Relaxed structures from a DFT study of interstitial P in ZnO (P63mc)

They can include metastable forms and reference structures, such as a clean host or a free molecule. Learned potentials proposed many of the starting structures, and made any amorphous part.

A periodic cell (O70PZn70, atomic moments summing to 0.6 μB), relaxed in r2SCAN:
141
Lattice="9.7064 5.604 -5.2116 3.2355 11.208 5.2116 11.3242 -2.802 5.2116" pbc="T T T"
O 8.069 4.642 -3.269
O 11.316 4.672 -3.276
O 9.704 7.457 -3.251
Zn 9.701 3.743 -2.653
Zn 6.441 3.735 -2.64
Zn 8.106 6.485 -2.64
Zn 11.32 6.523 -2.616
O 14.53 6.528 -0.751
O 1.593 0.924 -0.678
O 6.457 3.74 -0.655
O 9.716 3.749 -0.682
O 8.085 6.527 -0.667
O 12.927 3.743 -0.645
O 16.172 3.782 -0.626
O 11.314 6.531 -0.648
O 9.736 9.332 -0.63
O 12.974 9.322 -0.626
O 11.3 12.129 -0.627
Zn 16.273 7.528 -0.441
Zn 9.694 1.894 -0.056
Zn 4.822 4.675 -0.061
Zn 8.097 4.661 -0.066
Zn 3.189 1.871 -0.044
Zn 6.448 1.871 -0.042
Zn 12.915 1.879 -0.017
Zn 11.318 4.674 0.003
Zn 14.536 4.704 -0.006
Zn 17.788 4.726 -0.002
Zn 12.951 7.442 -0.009
Zn 9.697 7.457 -0.014
Zn 14.603 10.243 -0.003
Zn 11.359 10.26 -0.003
Zn 12.92 13.079 -0.036
Zn 6.46 7.366 0.063
Zn 8.154 10.289 0.06
P 15.882 7.336 1.738
O 3.199 1.878 1.932
O 6.46 1.871 1.95
O 9.723 1.884 1.911
O 4.817 4.69 1.91
O 8.103 4.689 1.904
O 12.902 13.089 1.943
O 12.898 1.806 1.952
O 16.164 1.897 1.969
O 14.425 4.529 1.963
O 11.271 4.646 1.976
O 1.67 4.682 1.976
O 17.809 4.669 1.983
O 6.423 7.435 2.023
O 12.731 7.442 1.957
O 9.619 7.478 1.954
O 19.542 7.451 1.951
O 8.097 10.284 2.02
O 11.336 10.268 1.973
O 14.557 10.304 1.981
O 17.832 10.402 1.955
O 9.68 13.073 1.962
O 16.159 13.096 1.963
Zn 8.118 0.909 2.438
Zn 6.458 3.787 2.438
Zn 4.809 0.917 2.493
Zn 6.445 9.336 2.541
Zn 11.284 0.917 2.616
Zn 14.548 0.958 2.588
Zn 12.828 3.635 2.626
Zn 3.265 3.722 2.609
Zn 9.653 3.717 2.604
Zn 16.138 3.785 2.578
Zn 4.804 6.518 2.635
Zn 8.043 6.521 2.618
Zn 11.168 6.499 2.627
Zn 21.139 6.512 2.606
Zn 9.719 9.331 2.591
Zn 12.959 9.294 2.576
Zn 19.356 9.312 2.59
Zn 8.077 12.145 2.629
Zn 11.299 12.139 2.573
Zn 14.517 12.197 2.57
Zn 17.821 12.257 2.606
Zn 16.159 14.963 2.598
Zn 14.185 6.34 2.734
Zn 18.207 6.358 2.843
O 16.907 7.888 2.844
Zn 16.215 9.787 2.84
O 8.194 0.903 4.398
O 6.496 3.848 4.395
O 3.226 9.339 4.548
O 6.448 9.331 4.535
O 14.538 12.159 4.545
O 9.678 -1.871 4.604
O 11.336 0.928 4.582
O 14.538 0.936 4.558
O 9.684 3.73 4.579
O 12.916 3.732 4.595
O 16.153 3.745 4.555
O 4.833 6.522 4.606
O 11.306 6.528 4.596
O 8.085 6.557 4.584
O 9.693 9.329 4.559
O 12.931 9.329 4.553
O 19.38 9.328 4.575
O 8.064 12.136 4.602
O 11.308 12.149 4.559
O 21.001 12.136 4.583
O 17.795 12.181 4.58
O 14.519 6.522 4.657
O 17.899 6.437 4.769
O 16.136 9.49 4.764
Zn 16.224 7.506 5.071
Zn 11.306 10.263 5.142
Zn 11.316 -0.944 5.189
Zn 9.711 1.856 5.197
Zn 12.936 1.864 5.216
Zn 14.547 4.646 5.244
Zn 8.075 4.686 5.202
Zn 11.299 4.662 5.222
Zn 6.455 7.477 5.191
Zn 9.697 7.478 5.216
Zn 12.912 7.49 5.249
Zn 8.066 10.243 5.168
Zn 4.848 10.274 5.17
Zn 21.003 10.264 5.19
Zn 19.411 13.121 5.205
Zn 22.636 13.061 5.173
Zn 14.458 10.33 5.272
Zn 17.834 10.332 5.268
O 16.171 7.477 7.106
O 11.317 10.247 7.117
O 8.075 10.251 7.144
O 11.287 4.655 7.196
O 14.533 4.664 7.212
O 9.736 7.523 7.187
O 12.918 7.464 7.214
O 14.497 10.265 7.232
O 17.799 10.288 7.229
Zn 12.909 3.741 7.82
Zn 11.305 6.517 7.817
Zn 14.575 6.552 7.772
Zn 12.892 9.323 7.843
Zn 16.152 9.332 7.752
Zn 9.705 9.385 7.82

A periodic cell (O70PZn70, charge +2, atomic moments summing to 0.7 μB), relaxed in r2SCAN:
141
Lattice="9.7064 5.604 -5.2116 3.2355 11.208 5.2116 11.3242 -2.802 5.2116" pbc="T T T"
P 9.777 6.564 -3.542
O 7.925 4.515 -3.298
O 10.783 5.309 -3.328
O 10.5 7.769 -2.89
Zn 6.328 3.619 -2.611
Zn 9.535 3.686 -2.577
Zn 7.736 6.307 -2.472
Zn 12.057 6.644 -2.155
O 1.726 0.959 -0.772
O 16.141 3.738 -0.651
O 9.716 3.758 -0.652
O 6.48 3.744 -0.647
O 12.932 3.754 -0.648
O 8.085 6.525 -0.585
O 14.584 6.55 -0.63
O 12.966 9.33 -0.641
O 9.73 9.356 -0.569
O 11.346 12.147 -0.632
O 11.435 6.52 -0.4
Zn 3.291 1.885 -0.03
Zn 6.507 1.878 -0.018
Zn 9.72 1.876 -0.013
Zn 12.953 1.859 0.005
Zn 8.083 4.644 0.05
Zn 4.87 4.681 -0.004
Zn 14.568 4.694 0.025
Zn 17.776 4.652 -0.028
Zn 9.728 7.473 -0.003
Zn 16.228 7.475 0.011
Zn 8.091 10.271 0.027
Zn 11.371 10.288 0.019
Zn 14.583 10.282 0.001
Zn 12.953 13.096 -0.025
Zn 11.314 4.617 0.082
Zn 6.462 7.49 0.052
Zn 13.08 7.554 0.176
O 3.545 1.923 1.928
O 6.62 1.915 1.948
O 9.705 13.006 1.938
O 4.879 -0.906 1.961
O 9.748 1.894 1.953
O 12.97 1.89 1.961
O 16.145 1.878 1.95
O 17.738 4.648 1.953
O 4.922 4.704 1.965
O 8.13 4.677 1.999
O 11.333 4.654 2.028
O 14.535 4.685 1.977
O 1.712 4.755 1.972
O 19.445 7.419 1.982
O 6.504 7.474 2.014
O 9.73 7.469 1.972
O 16.21 7.457 1.982
O 8.092 10.248 1.996
O 17.792 10.239 1.975
O 11.36 10.269 1.989
O 14.573 10.27 1.981
O 12.986 13.105 1.96
O 16.172 13.062 1.963
O 12.987 7.492 2.099
Zn 11.356 0.982 2.549
Zn 5.109 0.939 2.615
Zn 8.178 0.933 2.611
Zn 14.556 0.929 2.606
Zn 12.948 3.736 2.642
Zn 16.11 3.725 2.611
Zn 3.307 3.799 2.588
Zn 6.508 3.759 2.619
Zn 8.128 6.539 2.617
Zn 11.337 6.537 2.604
Zn 14.611 6.527 2.649
Zn 17.814 6.509 2.619
Zn 4.88 6.552 2.614
Zn 6.494 9.326 2.634
Zn 9.732 9.334 2.585
Zn 16.174 9.318 2.621
Zn 19.413 9.317 2.583
Zn 8.089 12.111 2.59
Zn 11.345 12.14 2.568
Zn 14.56 12.12 2.618
Zn 17.821 12.091 2.574
Zn 9.719 3.734 2.651
Zn 21.114 6.792 2.708
Zn 12.964 9.372 2.672
Zn 16.498 14.77 2.698
O 9.586 -1.925 4.404
O 11.346 0.919 4.55
O 20.976 12.108 4.54
O 11.356 12.167 4.539
O 17.78 12.153 4.54
O 8.116 0.915 4.583
O 14.579 0.945 4.577
O 6.479 3.727 4.589
O 9.714 3.703 4.615
O 12.957 3.726 4.602
O 16.199 3.743 4.578
O 4.857 6.543 4.59
O 8.095 6.526 4.595
O 11.318 6.521 4.58
O 14.591 6.524 4.608
O 17.817 6.527 4.585
O 9.71 9.332 4.564
O 12.952 9.345 4.641
O 16.181 9.338 4.603
O 19.418 9.308 4.552
O 3.217 9.375 4.581
O 6.464 9.355 4.645
O 8.136 12.145 4.562
O 14.573 12.145 4.59
Zn 11.286 -1.003 4.655
Zn 4.843 10.317 5.022
Zn 17.826 10.282 5.148
Zn 22.568 13.059 5.143
Zn 9.733 1.835 5.22
Zn 12.958 1.854 5.216
Zn 8.1 4.654 5.21
Zn 11.332 4.66 5.207
Zn 14.573 4.658 5.223
Zn 12.947 7.437 5.164
Zn 6.48 7.458 5.19
Zn 9.715 7.469 5.195
Zn 16.205 7.463 5.207
Zn 21.028 10.25 5.178
Zn 8.12 10.29 5.179
Zn 11.309 10.304 5.155
Zn 14.573 10.281 5.228
Zn 19.394 13.074 5.187
O 12.929 7.418 7.143
O 11.295 10.312 7.128
O 17.855 10.302 7.124
O 11.321 4.647 7.182
O 14.608 4.695 7.194
O 9.693 7.478 7.172
O 16.206 7.451 7.193
O 14.562 10.273 7.24
Zn 12.874 9.293 7.638
Zn 16.259 9.341 7.656
Zn 12.981 3.81 7.812
Zn 11.303 6.515 7.783
Zn 14.561 6.556 7.789
Zn 9.76 9.327 7.806

A periodic cell (O70PZn70, charge +4, atomic moments summing to 0.6 μB), relaxed in r2SCAN:
141
Lattice="9.7064 5.604 -5.2116 3.2355 11.208 5.2116 11.3242 -2.802 5.2116" pbc="T T T"
O 8.185 4.75 -3.305
O 11.326 4.711 -3.245
O 9.712 7.507 -3.249
Zn 6.693 3.75 -2.753
Zn 9.746 3.745 -2.618
Zn 8.092 6.603 -2.629
Zn 11.278 6.557 -2.549
Zn 4.452 3.047 -1.802
O 6.343 3.726 -0.749
O 12.945 3.799 -0.702
O 8.049 6.524 -0.658
O 9.74 9.302 -0.653
O 1.606 0.957 -0.635
O 9.682 3.742 -0.618
O 16.171 3.756 -0.625
O 11.305 6.517 -0.563
O 14.57 6.529 -0.56
O 12.951 9.34 -0.631
O 11.356 12.118 -0.639
O 14.59 12.173 -0.534
O 3.322 3.726 -0.419
Zn 9.667 1.851 -0.058
Zn 11.309 4.652 -0.12
Zn 14.562 4.668 -0.085
Zn 8.112 10.197 -0.067
Zn 6.481 1.86 0.019
Zn 8.033 4.665 -0.045
Zn 17.817 4.698 -0.038
Zn 6.483 7.489 0.028
Zn 9.663 7.454 0.002
Zn 12.929 7.49 -0.024
Zn 16.213 7.468 -0.005
Zn 11.334 10.251 -0.001
Zn 14.571 10.263 -0.034
Zn 12.935 13.102 -0.008
Zn 3.147 1.786 0.186
Zn 4.908 4.793 0.209
Zn 14.28 1.128 1.544
O 4.916 -0.855 1.927
O 9.702 1.904 1.92
O 17.726 4.639 1.944
O 8.101 4.69 1.935
O 8.088 10.159 1.921
O 14.569 10.223 1.949
O 16.132 1.776 1.971
O 6.472 1.905 1.97
O 9.702 7.401 1.983
O 12.94 7.449 1.961
O 16.185 7.422 1.969
O 6.458 7.463 1.995
O 19.42 7.454 1.972
O 11.311 10.253 1.971
O 17.834 10.251 2.02
O 9.685 13.085 1.955
O 12.895 13.102 1.969
O 3.229 1.863 2.104
O 12.843 2.298 2.139
O 14.23 4.443 2.097
O 11.667 4.523 2.12
O 4.887 4.714 2.118
O 16.196 13.083 2.132
Zn 8.153 11.964 2.452
Zn 14.468 12.082 2.476
Zn 17.873 12.112 2.53
Zn 16.224 15.062 2.461
Zn 8.08 0.941 2.576
Zn 11.198 0.925 2.626
Zn 9.596 3.693 2.622
Zn 3.231 3.769 2.616
P 12.929 3.769 2.631
Zn 17.81 6.51 2.6
Zn 11.335 6.626 2.643
Zn 21.069 6.565 2.593
Zn 14.557 6.651 2.624
Zn 6.453 9.313 2.641
Zn 9.724 9.28 2.596
Zn 12.936 9.343 2.588
Zn 16.187 9.31 2.571
Zn 19.472 9.309 2.596
Zn 11.312 12.112 2.585
Zn 4.885 0.976 2.669
Zn 16.265 3.612 2.658
Zn 6.507 3.748 2.658
Zn 8.056 6.54 2.655
Zn 4.853 6.592 2.714
O 12.942 3.775 4.195
O 9.717 -1.826 4.531
O 8.111 0.95 4.547
O 3.271 9.339 4.546
O 14.487 12.106 4.502
O 8.032 12.287 4.456
Zn 16.079 13.111 4.484
O 11.336 0.976 4.557
O 6.512 3.734 4.617
O 9.724 3.745 4.554
O 16.162 3.745 4.579
O 11.328 6.55 4.587
O 14.557 6.533 4.56
O 17.781 6.523 4.565
O 8.1 6.552 4.642
O 12.948 9.338 4.562
O 16.186 9.325 4.558
O 19.472 9.3 4.582
O 6.498 9.364 4.625
O 9.699 9.368 4.57
O 11.284 12.143 4.556
O 21.107 12.126 4.561
O 17.782 12.16 4.74
Zn 17.833 10.145 5.113
Zn 19.557 13.109 5.085
Zn 22.725 13.126 5.131
Zn 11.312 -0.915 5.21
Zn 12.97 1.774 5.186
Zn 9.699 1.878 5.226
Zn 8.099 4.682 5.244
Zn 11.239 4.731 5.228
Zn 14.647 4.737 5.249
Zn 9.711 7.521 5.232
Zn 12.953 7.493 5.21
Zn 16.192 7.47 5.22
Zn 4.849 10.289 5.192
Zn 11.337 10.275 5.189
Zn 14.57 10.255 5.169
Zn 21.085 10.258 5.175
Zn 8.109 10.359 5.154
Zn 6.498 7.502 5.277
O 12.96 1.909 7.122
O 14.641 10.348 7.149
O 11.367 4.666 7.151
O 14.57 4.679 7.17
O 9.751 7.488 7.228
O 12.991 7.502 7.172
O 16.221 7.523 7.189
O 11.367 10.295 7.164
O 17.846 10.419 7.195
Zn 12.972 3.738 7.831
Zn 11.4 6.544 7.784
Zn 14.602 6.566 7.794
Zn 9.746 9.385 7.777
Zn 13 9.377 7.765
Zn 16.221 9.383 7.826

A periodic cell (O70PZn70, charge +1), relaxed in r2SCAN:
141
Lattice="9.7064 5.604 -5.2116 3.2355 11.208 5.2116 11.3242 -2.802 5.2116" pbc="T T T"
O 8.079 4.673 -3.232
O 11.314 4.665 -3.246
O 9.724 7.464 -3.205
Zn 6.545 3.613 -2.597
Zn 9.703 3.722 -2.632
Zn 8.087 6.542 -2.639
Zn 11.337 6.512 -2.591
Zn 9.894 9.319 -2.561
O 9.691 3.727 -0.663
O 12.926 3.717 -0.663
O 8.071 6.556 -0.66
O 1.638 0.915 -0.612
O 6.461 3.75 -0.622
O 16.25 3.662 -0.642
O 11.341 6.497 -0.606
O 14.681 6.492 -0.562
O 9.757 9.316 -0.585
O 11.352 12.048 -0.622
O 12.998 9.203 -0.546
Zn 16.346 7.555 -0.228
Zn 14.588 4.543 -0.112
Zn 3.243 1.864 0.02
Zn 6.455 1.885 0.017
Zn 9.723 1.864 -0.027
Zn 12.955 1.862 0.013
Zn 11.306 4.619 0.004
Zn 4.834 4.664 0.005
Zn 8.095 4.682 -0.035
Zn 17.828 4.653 -0.021
Zn 12.992 7.323 0.031
Zn 9.713 7.437 -0.008
Zn 6.464 7.467 0.005
Zn 8.142 10.263 0.034
Zn 14.577 10.271 -0.005
Zn 12.932 13.045 0.011
Zn 11.405 10.193 0.075
O 16.829 7.634 1.687
O 9.732 1.81 1.939
O 14.734 4.376 1.854
O 8.111 4.679 1.938
O 16.202 13.102 1.946
O 4.864 -0.936 1.99
O 16.243 1.694 1.971
O 3.26 1.837 2.01
O 6.483 1.876 2.002
O 12.976 1.852 1.978
O 11.259 4.508 1.967
O 1.749 4.666 1.969
O 4.846 4.679 1.971
O 17.733 4.731 1.989
Zn 15.672 6.068 1.969
O 12.872 6.673 2.004
O 6.442 7.477 1.962
O 9.673 7.452 1.97
O 19.684 7.502 1.98
O 8.126 10.235 1.998
O 14.665 10.338 1.957
O 17.872 10.321 1.984
O 9.749 12.968 1.973
O 12.949 13.054 1.982
O 11.459 10.161 2.06
Zn 6.485 3.779 2.538
Zn 12.983 3.763 2.541
Zn 16.259 9.316 2.536
Zn 4.885 0.919 2.628
Zn 8.118 0.911 2.551
Zn 11.358 0.942 2.626
Zn 14.559 0.871 2.586
Zn 9.642 3.638 2.621
Zn 8.034 6.53 2.596
Zn 4.817 6.55 2.574
Zn 6.47 9.341 2.593
Zn 9.758 9.307 2.631
Zn 19.464 9.36 2.593
Zn 8.1 12.11 2.619
Zn 11.366 12.068 2.622
Zn 14.605 12.182 2.606
Zn 17.787 12.16 2.625
Zn 16.17 14.956 2.572
Zn 16.296 3.484 2.65
Zn 3.3 3.688 2.67
Zn 11.068 6.321 2.677
Zn 18.161 6.576 2.673
Zn 13.124 9.428 2.824
P 14.058 7.283 2.921
O 8.204 0.88 4.508
O 6.492 3.81 4.508
O 12.928 3.751 4.529
O 4.82 6.522 4.546
O 14.211 6.66 4.486
O 16.157 9.322 4.533
O 9.751 -1.888 4.639
O 11.375 0.927 4.595
O 14.574 0.914 4.565
O 9.693 3.717 4.591
O 16.151 3.764 4.586
O 8.045 6.541 4.563
O 11.223 6.538 4.621
O 17.786 6.546 4.593
O 3.231 9.305 4.585
O 6.454 9.336 4.565
O 9.682 9.345 4.602
O 19.416 9.305 4.574
O 8.092 12.139 4.595
O 14.58 12.141 4.576
O 17.795 12.117 4.597
O 21.049 12.069 4.61
O 11.304 12.178 4.592
O 12.89 9.472 4.802
Zn 11.364 -0.929 5.237
Zn 9.753 1.851 5.232
Zn 12.977 1.881 5.196
Zn 8.103 4.689 5.232
Zn 11.311 4.65 5.214
Zn 14.51 4.678 5.156
Zn 6.425 7.462 5.188
Zn 9.607 7.49 5.241
Zn 16.186 7.503 5.196
Zn 17.8 10.241 5.195
Zn 21.059 10.2 5.208
Zn 4.836 10.256 5.205
Zn 8.058 10.27 5.214
Zn 19.432 13.014 5.216
Zn 22.645 13.044 5.21
Zn 14.6 10.307 5.276
Zn 11.226 10.352 5.274
Zn 12.655 7.627 5.385
O 14.552 4.711 7.114
O 16.152 7.447 7.139
O 11.385 4.673 7.184
O 9.709 7.458 7.203
O 11.314 10.248 7.234
O 17.804 10.209 7.172
O 14.595 10.268 7.241
O 12.913 7.492 7.29
Zn 12.98 3.721 7.82
Zn 14.54 6.54 7.831
Zn 9.71 9.312 7.814
Zn 16.19 9.31 7.843
Zn 11.299 6.51 7.86
Zn 12.959 9.381 7.87

A periodic cell (O36PZn36, charge +1), relaxed in r2SCAN:
73
Lattice="9.7064 0 0 4.8532 8.406 0 0 0 10.4233" pbc="T T T"
Zn 12.878 7.458 0.019
Zn 3.018 1.935 0.1
Zn 8.047 4.638 0.121
Zn 11.51 4.812 0.099
P 10.358 2.717 1.195
O 9.682 1.24 1.404
O 6.527 1.923 1.961
O 4.853 4.663 1.952
O 11.444 4.924 2.047
O 6.493 7.404 1.959
O 9.702 7.547 1.963
O 12.933 7.492 1.971
O 3.293 1.867 2.111
O 8.065 4.758 2.077
Zn 4.827 6.526 2.546
Zn 1.734 0.798 2.619
Zn 8.087 0.941 2.561
Zn 4.931 0.979 2.612
Zn 3.224 3.777 2.619
Zn 6.461 3.781 2.618
Zn 8.134 6.606 2.638
Zn 11.304 6.716 2.692
Zn 9.701 3.985 2.863
O 8.114 1.005 4.537
O 4.844 6.561 4.521
O 1.59 0.96 4.567
O 4.872 0.965 4.579
O 3.222 3.799 4.595
O 6.465 3.796 4.589
O 8.112 6.59 4.607
O 11.296 6.617 4.65
O 9.704 3.821 4.787
Zn 3.258 1.92 5.13
Zn 12.967 7.512 5.139
Zn 6.461 1.931 5.166
Zn 9.715 1.896 5.225
Zn 4.845 4.719 5.214
Zn 6.452 7.463 5.157
Zn 8.018 4.757 5.267
Zn 11.387 4.771 5.269
Zn 9.689 7.55 5.283
O 3.228 1.914 7.097
O 6.363 1.911 7.131
O 6.457 7.368 7.117
O 12.917 7.409 7.107
O 4.84 4.679 7.179
O 9.66 7.518 7.248
O 9.664 1.799 7.298
O 8.078 4.649 7.253
O 11.307 4.681 7.258
Zn 1.732 0.826 7.606
Zn 7.878 0.851 7.618
Zn 9.704 3.714 7.586
Zn 3.244 3.735 7.817
Zn 6.428 3.741 7.835
Zn 4.819 6.53 7.824
Zn 11.279 6.571 7.825
Zn 4.779 0.985 7.885
Zn 8.074 6.525 7.863
O 1.699 0.752 9.561
O 7.82 0.815 9.594
Zn 9.611 1.39 9.607
O 4.702 1.014 9.848
O 6.48 3.739 9.797
O 3.248 3.775 9.772
O 8.112 6.447 9.822
O 4.806 6.558 9.793
O 11.24 6.552 9.784
O 9.629 3.406 10.231
Zn 6.379 1.878 10.415
Zn 4.874 4.678 10.411
Zn 6.486 7.398 10.418
Zn 9.646 7.538 10.416

A periodic cell (O36PZn36, charge +3), relaxed in r2SCAN:
73
Lattice="9.7064 0 0 4.8532 8.406 0 0 0 10.4233" pbc="T T T"
Zn 3.292 1.821 0.017
Zn 8.044 4.686 0.004
Zn 4.855 4.658 0.064
Zn 11.314 4.661 0.082
Zn 12.94 7.498 0.061
O 6.621 1.914 1.843
O 9.774 7.292 1.931
O 9.661 1.906 1.959
O 4.837 4.589 2.041
O 8.087 4.654 1.97
O 6.451 7.414 1.99
O 12.94 7.436 2.033
Zn 1.505 0.903 2.069
O 3.334 1.58 2.11
O 11.429 4.484 2.066
Zn 5.268 0.728 2.344
Zn 8.097 6.482 2.52
Zn 8.126 0.892 2.626
Zn 3.318 3.525 2.597
Zn 6.5 3.712 2.603
Zn 9.697 3.756 2.618
Zn 11.389 6.37 2.627
Zn 4.829 6.466 2.62
Zn 3.363 0.485 3.961
O 5.213 0.582 4.351
O 8.057 6.839 4.541
O 8.119 0.892 4.588
O 3.759 3.001 4.619
O 6.5 3.757 4.566
O 9.548 3.83 4.575
O 11.439 6.288 4.612
O 4.849 6.474 4.606
O 1.855 1.317 4.891
Zn 6.431 1.876 5.135
Zn 4.899 4.612 5.249
Zn 8.003 4.814 5.188
Zn 12.931 7.435 5.221
Zn 9.481 2.021 5.279
Zn 9.936 7.291 5.315
Zn 6.362 7.311 5.41
Zn 11.125 4.599 5.47
P 2.579 2.591 5.566
O 3.123 2.047 6.977
O 6.412 1.936 7.111
O 8.015 4.778 7.143
O 9.653 1.973 7.227
O 4.765 4.716 7.191
O 9.668 7.532 7.21
O 12.903 7.516 7.183
O 6.41 7.559 7.291
O 11.215 4.806 7.424
Zn 4.845 0.992 7.744
Zn 8.014 0.976 7.764
Zn 6.422 3.795 7.777
Zn 1.448 0.978 7.946
Zn 9.579 3.842 7.907
Zn 4.764 6.571 7.882
Zn 8.06 6.599 7.853
Zn 3.164 3.966 7.997
Zn 11.304 6.672 7.952
O 4.851 0.924 9.724
O 8.081 0.908 9.73
O 6.445 3.774 9.741
O 4.811 6.51 9.836
O 8.072 6.552 9.804
O 1.598 0.952 9.906
O 3.231 3.682 9.901
O 9.681 3.781 9.855
O 11.351 6.522 9.894
Zn 6.495 1.905 10.292
Zn 9.595 1.928 10.382
Zn 6.436 7.407 10.384
Zn 9.71 7.446 10.377

A periodic cell (O36PZn36, charge +3), relaxed in r2SCAN:
73
Lattice="9.7064 0 0 4.8532 8.406 0 0 0 10.4233" pbc="T T T"
Zn 8.094 4.735 0.006
Zn 4.582 1.157 1.526
O 9.771 1.98 1.909
O 12.972 7.488 1.949
O 6.409 1.835 1.996
O 8.056 4.748 1.988
O 6.508 7.559 1.971
O 9.756 7.636 2.005
O 4.504 4.494 2.118
O 11.655 4.539 2.091
O 3.149 2.339 2.171
Zn 8.232 0.98 2.463
Zn 11.378 6.518 2.488
Zn 1.563 0.978 2.633
Zn 6.535 3.692 2.626
Zn 9.608 3.768 2.618
Zn 8.124 6.625 2.621
Zn 4.894 6.676 2.618
P 3.214 3.804 2.651
Zn 5.964 0.389 3.482
O 3.196 3.841 4.206
O 7.921 0.983 4.475
O 9.687 3.81 4.546
O 4.805 6.605 4.546
O 11.257 6.718 4.48
O 1.57 1.023 4.579
O 6.441 3.799 4.557
O 8.058 6.605 4.579
O 4.886 1 4.929
Zn 9.609 1.929 5.158
Zn 8.063 4.747 5.214
Zn 4.933 4.806 5.222
Zn 11.188 4.859 5.18
Zn 6.438 7.531 5.197
Zn 3.183 1.838 5.261
Zn 12.935 7.542 5.254
Zn 9.587 7.441 5.414
Zn 6.518 2.08 5.462
O 9.643 1.935 7.112
O 4.852 4.716 7.144
O 11.293 4.739 7.102
O 6.444 7.484 7.149
O 8.056 4.716 7.173
O 12.935 7.505 7.199
O 3.196 1.923 7.256
O 9.692 7.49 7.345
O 6.483 1.953 7.386
Zn 1.495 0.931 7.69
Zn 3.209 3.856 7.683
Zn 8.113 0.95 7.837
Zn 4.864 0.971 7.753
Zn 9.672 3.787 7.767
Zn 4.847 6.578 7.832
Zn 8.022 6.558 7.837
Zn 11.344 6.568 7.845
Zn 6.46 3.852 7.897
O 1.554 0.929 9.696
O 3.23 3.825 9.704
O 8.132 0.942 9.809
Zn 3.129 1.941 9.763
O 9.693 3.796 9.767
O 4.871 6.54 9.817
O 11.357 6.539 9.843
O 8.065 6.578 9.803
O 4.827 0.998 9.944
O 6.45 3.808 9.884
Zn 6.59 1.941 10.309
Zn 11.313 4.669 10.297
Zn 9.709 7.41 10.313
Zn 9.728 1.933 10.351
Zn 4.82 4.702 10.365
Zn 6.47 7.515 10.413
Zn 12.979 7.495 10.392

A periodic cell (O36PZn36, atomic moments summing to 0.6 μB), relaxed in r2SCAN:
73
Lattice="9.7064 0 0 4.8532 8.406 0 0 0 10.4233" pbc="T T T"
Zn 3.223 1.82 0.082
Zn 6.467 1.833 0.058
Zn 9.692 1.849 0.067
Zn 4.862 4.635 0.052
Zn 8.068 4.62 0.083
Zn 6.433 7.428 0.066
O 13.13 7.535 1.721
O 11.376 4.64 1.898
O 9.68 7.439 1.881
O 3.248 1.818 2.038
O 6.473 1.807 2.025
O 9.721 1.899 2.027
O 4.875 4.639 2.017
O 8.113 4.64 2.045
Zn 11.452 6.584 2.024
O 6.493 7.447 2.021
Zn 1.602 0.91 2.62
Zn 8.117 0.886 2.632
Zn 3.247 3.699 2.615
Zn 6.495 3.684 2.633
Zn 4.854 6.521 2.604
Zn 4.864 0.842 2.654
Zn 9.77 3.772 2.683
Zn 8.121 6.518 2.676
O 11.777 7.359 3.882
O 1.585 0.904 4.606
O 4.781 0.902 4.632
O 8.143 1.069 4.614
O 3.304 3.601 4.585
O 6.451 3.673 4.599
P 10.802 6.32 4.564
O 4.768 6.481 4.58
O 7.792 6.469 4.626
O 9.69 3.711 4.66
Zn 6.427 1.808 5.201
Zn 4.864 4.622 5.201
Zn 8.051 4.621 5.237
Zn 3.191 1.803 5.269
Zn 9.743 1.895 5.274
Zn 6.3 7.479 5.26
Zn 13.116 7.653 5.291
Zn 11.465 4.391 5.402
Zn 9.235 7.572 5.43
O 3.188 1.815 7.237
O 6.419 1.831 7.186
O 9.695 1.818 7.239
O 4.83 4.609 7.182
O 8.053 4.62 7.221
O 12.873 7.439 7.206
O 6.39 7.453 7.227
O 11.315 4.547 7.353
O 9.557 7.467 7.369
Zn 8.042 0.937 7.804
Zn 6.441 3.683 7.849
Zn 4.795 6.46 7.801
Zn 11.221 6.48 7.764
Zn 1.585 0.891 7.907
Zn 4.826 0.947 7.893
Zn 3.273 3.659 7.902
Zn 9.633 3.67 7.88
Zn 7.948 6.454 7.896
O 4.843 0.93 9.845
O 8.082 0.974 9.757
O 6.464 3.692 9.823
O 9.671 3.704 9.838
O 4.879 6.462 9.75
O 8.02 6.468 9.843
O 11.31 6.518 9.781
O 1.601 0.896 9.868
O 3.264 3.676 9.852
Zn 12.991 7.488 10.206
Zn 11.322 4.609 10.336
Zn 9.633 7.443 10.335
